Relaxed structures: Al8As7Sb

One point defect at a time was put into Al8As7Sb: As vacancy (site 1 of 7); Al interstitial; O interstitial. The perfect cell has 48 atoms. Its lattice was held, and the atoms relaxed.

Al8As7Sb (Cm), relaxed in r2SCAN:
{"group": "Cm", "cell": {"a": 13.453, "b": 4.061, "c": 14.061, "beta": 100.04}, "sites": [["Al", "2a", 0.001, 0, 0.5001], ["Al", "2a", 0.0036, 0.5, 0.2526], ["Al", "2a", 0.2496, 0, 0.8638], ["Al", "2a", 0.2498, 0.5, 0.6221], ["Al", "2a", 0.2525, 0, 0.3788], ["Al", "2a", 0.2563, 0.5, 0.1374], ["Al", "2a", 0.4881, 0.5, 0.998], ["Al", "2a", 0.499, 0, 0.7473], ["As", "2a", 0.1852, 0.5, 0.7746], ["As", "2a", 0.1878, 0, 0.5315], ["As", "2a", 0.1898, 0.5, 0.2886], ["As", "2a", 0.4341, 0, 0.9018], ["As", "2a", 0.4367, 0.5, 0.6548], ["As", "2a", 0.4392, 0, 0.4074], ["As", "2a", 0.441, 0.5, 0.1605], ["Sb", "2a", 0.1864, 0, 0.0306]]}

A neutral As vacancy (site 1 of 7) in Al8As7Sb (Cm), 48-atom cell, relaxed in r2SCAN:
47
Lattice="6.7266 -6.0914 -0.0012 6.7266 6.0914 -0.0012 -2.4486 0 13.8465" pbc="T T T"
Sb 8.966 -1.997 0.354
Sb 2.496 0 0.418
Sb 8.966 1.997 0.354
Al 9.783 0 1.838
Al 3.02 -2.074 1.889
Al 3.02 2.074 1.889
As 5.463 -2.045 2.188
As 12.234 0 2.188
As 5.463 2.045 2.188
Al 6.12 -4.059 3.47
Al 6.091 0 3.458
Al 6.12 4.059 3.47
As 1.803 -2.038 4.006
As 8.533 0 3.966
As 1.803 2.038 4.006
Al 9.167 -2.021 5.241
Al 2.452 0 5.24
Al 9.167 2.021 5.241
As 4.893 -4.072 5.633
As 4.901 0 5.644
As 4.893 4.072 5.633
Al 5.529 -2.044 6.905
Al -1.192 0 6.93
Al 5.529 2.044 6.905
As 7.961 -2.038 7.385
As 1.251 0 7.38
As 7.961 2.038 7.385
Al 8.604 0 8.618
Al 1.835 -2.025 8.677
Al 1.835 2.025 8.677
As 4.302 -2.109 9.089
As 11.042 0 9.083
As 4.302 2.109 9.089
Al 5.093 0 9.961
Al 5.007 -4.13 10.436
Al 5.007 4.13 10.436
As 7.357 0 10.746
As 0.745 -1.896 10.86
As 0.745 1.896 10.86
Al 7.952 -2.064 11.975
Al 7.952 2.064 11.975
Al 1.891 0 12.336
As 3.617 -4.086 12.489
As 3.617 4.086 12.489
Al 3.858 -1.9 13.672
Al 3.858 1.9 13.672
Al 10.899 0 13.815

A neutral As vacancy (site 1 of 7) in Al8As7Sb (Cm), 48-atom cell, relaxed in PBEsol:
47
Lattice="6.7204 -6.0875 -0.0039 6.7204 6.0875 -0.0039 -2.4518 0 13.8267" pbc="T T T"
Sb 8.942 -1.996 0.344
Sb 8.942 1.996 0.344
Sb 2.514 0 0.396
Al 9.776 0 1.823
Al 3.016 -2.075 1.88
Al 3.016 2.075 1.88
As 5.461 -2.043 2.165
As 12.228 0 2.177
As 5.461 2.043 2.165
Al 6.081 0 3.443
Al 6.115 -4.053 3.458
Al 6.115 4.053 3.458
As 8.523 0 3.95
As 1.8 -2.037 3.999
As 1.8 2.037 3.999
Al 9.157 -2.017 5.23
Al 2.449 0 5.231
Al 9.157 2.017 5.23
As 4.887 -4.067 5.621
As 4.895 0 5.631
As 4.887 4.067 5.621
Al 5.518 -2.039 6.9
Al -1.192 0 6.92
Al 5.518 2.039 6.9
As 7.948 -2.036 7.373
As 1.25 0 7.372
As 7.948 2.036 7.373
Al 8.581 0 8.609
Al 1.829 -2.026 8.668
Al 1.829 2.026 8.668
As 4.292 -2.116 9.084
As 11.023 0 9.066
As 4.292 2.116 9.084
Al 5.052 0 9.991
Al 5.004 -4.134 10.425
Al 5.004 4.134 10.425
As 7.338 0 10.74
As 0.749 -1.878 10.857
As 0.749 1.878 10.857
Al 7.941 -2.067 11.959
Al 7.941 2.067 11.959
Al 1.916 0 12.298
As 3.615 -4.079 12.475
As 3.615 4.079 12.475
Al 3.838 -1.87 13.624
Al 3.838 1.87 13.624
Al 10.897 0 13.791

A neutral Al interstitial in Al8As7Sb (Cm), 48-atom cell, relaxed in r2SCAN:
49
Lattice="6.7266 -6.0914 -0.0012 6.7266 6.0914 -0.0012 -2.4486 0 13.8465" pbc="T T T"
Sb 9.187 -2.065 0.398
Sb 2.456 0 0.408
Sb 9.187 2.065 0.398
Al 7.443 0 1.308
Al 3.091 -2.013 1.943
Al 10.034 0 1.919
Al 3.091 2.013 1.943
As 5.518 -2.066 2.247
As 12.407 0 2.24
As 5.518 2.066 2.247
Al 6.164 -4.059 3.547
Al 6.164 4.059 3.547
Al 6.072 0 3.589
As 1.846 -2.034 4.027
As 8.582 0 3.972
As 1.846 2.034 4.027
Al 9.203 -2.03 5.256
Al 2.449 0 5.275
Al 9.203 2.03 5.256
As 4.908 -4.065 5.659
As 4.875 0 5.717
As 4.908 4.065 5.659
Al 5.509 -2.044 6.943
Al -1.213 0 6.933
Al 5.509 2.044 6.943
As 7.944 -2.028 7.352
As 1.213 0 7.376
As 7.944 2.028 7.352
Al 1.838 -2.036 8.601
Al 8.565 0 8.592
Al 1.838 2.036 8.601
As 4.26 -2.044 9.067
As 10.991 0 9.052
As 4.26 2.044 9.067
Al 4.887 -4.072 10.318
Al 4.857 0 10.309
Al 4.887 4.072 10.318
As 0.591 -2.03 10.714
As 7.287 0 10.686
As 0.591 2.03 10.714
Al 7.956 -2.013 11.896
Al 1.244 0 11.932
Al 7.956 2.013 11.896
As 3.609 -4.118 12.436
As 3.609 4.118 12.436
As 3.637 0 12.471
Al 4.063 -2.123 13.766
Al 10.875 0 13.795
Al 4.063 2.123 13.766

A neutral Al interstitial in Al8As7Sb (Cm), 48-atom cell, relaxed in PBEsol:
49
Lattice="6.7204 -6.0875 -0.0039 6.7204 6.0875 -0.0039 -2.4518 0 13.8267" pbc="T T T"
Sb 9.174 -2.062 0.399
Sb 2.458 0 0.397
Sb 9.174 2.062 0.399
Al 7.389 0 1.314
Al 3.099 -2.004 1.935
Al 10.033 0 1.901
Al 3.099 2.004 1.935
As 5.533 -2.041 2.234
As 12.411 0 2.239
As 5.533 2.041 2.234
Al 6.166 -4.045 3.534
Al 6.166 4.045 3.534
Al 6.04 0 3.638
As 8.557 0 3.939
As 1.852 -2.033 4.019
As 1.852 2.033 4.019
Al 9.192 -2.022 5.231
Al 9.192 2.022 5.231
Al 2.433 0 5.271
As 4.9 -4.062 5.641
As 4.9 4.062 5.641
As 4.846 0 5.751
Al 5.498 -2.054 6.943
Al -1.214 0 6.913
Al 5.498 2.054 6.943
As 7.933 -2.024 7.329
As 7.933 2.024 7.329
As 1.204 0 7.373
Al 1.834 -2.042 8.583
Al 8.551 0 8.572
Al 1.834 2.042 8.583
As 10.974 0 9.02
As 4.249 -2.047 9.064
As 4.249 2.047 9.064
Al 4.883 -4.08 10.296
Al 4.843 0 10.301
Al 4.883 4.08 10.296
As 0.592 -2.025 10.698
As 7.269 0 10.66
As 0.592 2.025 10.698
Al 7.931 -2.008 11.874
Al 1.261 0 11.917
Al 7.931 2.008 11.874
As 3.592 -4.138 12.401
As 3.592 4.138 12.401
As 3.653 0 12.483
Al 4.059 -2.156 13.73
Al 4.059 2.156 13.73
Al 10.862 0 13.777

A neutral O interstitial in Al8As7Sb (Cm), 48-atom cell, relaxed in r2SCAN:
49
Lattice="6.7266 -6.0914 -0.0012 6.7266 6.0914 -0.0012 -2.4486 0 13.8465" pbc="T T T"
Sb 2.388 0.001 0.438
Sb 9.115 2.029 0.436
Sb 9.885 -2.03 0.848
Al 3.247 -2.03 1.858
As 5.755 -2.03 2.069
Al 9.869 0.191 2.114
Al 3.142 1.84 2.115
As 12.327 0.029 2.251
As 5.601 2.001 2.252
Al 6.218 -4.021 3.496
Al 6.218 -0.039 3.496
Al 6.224 4.061 3.504
As 1.938 -2.03 3.975
As 8.584 0.031 4.144
As 1.858 1.999 4.146
Al 9.25 -2.03 5.309
Al 2.488 -0.045 5.33
Al 9.215 2.075 5.329
As 4.94 -4.044 5.631
As 4.94 -0.017 5.631
As 4.97 4.061 5.635
Al 5.525 -2.03 6.942
Al -1.193 0.008 6.92
Al 5.534 2.023 6.919
As 7.952 -2.03 7.389
As 1.224 -0.01 7.424
As 7.951 2.041 7.422
Al 1.828 -2.03 8.681
Al 8.553 -0.014 8.654
Al 1.826 2.044 8.656
As 10.988 -0.022 9.03
As 4.261 2.052 9.032
As 4.265 -2.03 9.076
Al 4.842 -4.101 10.317
Al 4.842 0.04 10.317
Al 4.868 4.061 10.356
As 7.261 0.002 10.741
As 0.534 2.028 10.742
As 0.571 -2.03 10.775
Al 1.197 0.022 11.973
Al 7.924 2.008 11.971
Al 7.58 -2.03 12.084
As 3.58 -4.124 12.443
As 3.58 0.063 12.443
As 3.48 4.061 12.389
O 5.993 -2.03 13.14
Al 4.261 -2.03 13.517
Al 10.791 -0.063 13.774
Al 4.065 2.093 13.775

A neutral O interstitial in Al8As7Sb (Cm), 48-atom cell, relaxed in PBEsol:
49
Lattice="6.7204 -6.0875 -0.0039 6.7204 6.0875 -0.0039 -2.4518 0 13.8267" pbc="T T T"
Sb 2.371 0 0.434
Sb 9.092 2.029 0.43
Sb 9.93 -2.029 0.862
Al 3.253 -2.029 1.843
As 5.759 -2.029 2.052
Al 9.847 0.201 2.12
Al 3.127 1.828 2.124
As 12.31 0.032 2.241
As 5.59 1.998 2.245
Al 6.207 -4.014 3.485
Al 6.207 -0.044 3.485
Al 6.219 4.058 3.486
As 1.939 -2.029 3.955
As 8.564 0.033 4.152
As 1.844 1.996 4.156
Al 9.247 -2.029 5.298
Al 2.48 -0.053 5.325
Al 9.201 2.083 5.321
As 4.93 -4.04 5.615
As 4.93 -0.018 5.615
As 4.972 4.058 5.618
Al 5.515 -2.029 6.927
Al -1.193 0.009 6.904
Al 5.527 2.02 6.9
As 7.941 -2.029 7.372
As 1.219 -0.014 7.418
As 7.939 2.043 7.414
Al 8.544 -0.014 8.633
Al 1.823 2.043 8.637
Al 1.824 -2.029 8.679
As 10.976 -0.025 9.006
As 4.255 2.054 9.01
As 4.261 -2.029 9.064
Al 4.833 -4.102 10.298
Al 4.833 0.044 10.298
Al 4.861 4.058 10.336
As 7.252 0.007 10.717
As 0.531 2.022 10.721
As 0.565 -2.029 10.769
Al 1.193 0.023 11.961
Al 7.913 2.007 11.957
Al 7.564 -2.029 12.051
As 3.579 -4.122 12.428
As 3.579 0.063 12.428
As 3.444 4.058 12.354
O 6.01 -2.029 13.123
Al 4.273 -2.029 13.502
Al 10.758 -0.072 13.747
Al 4.038 2.102 13.751
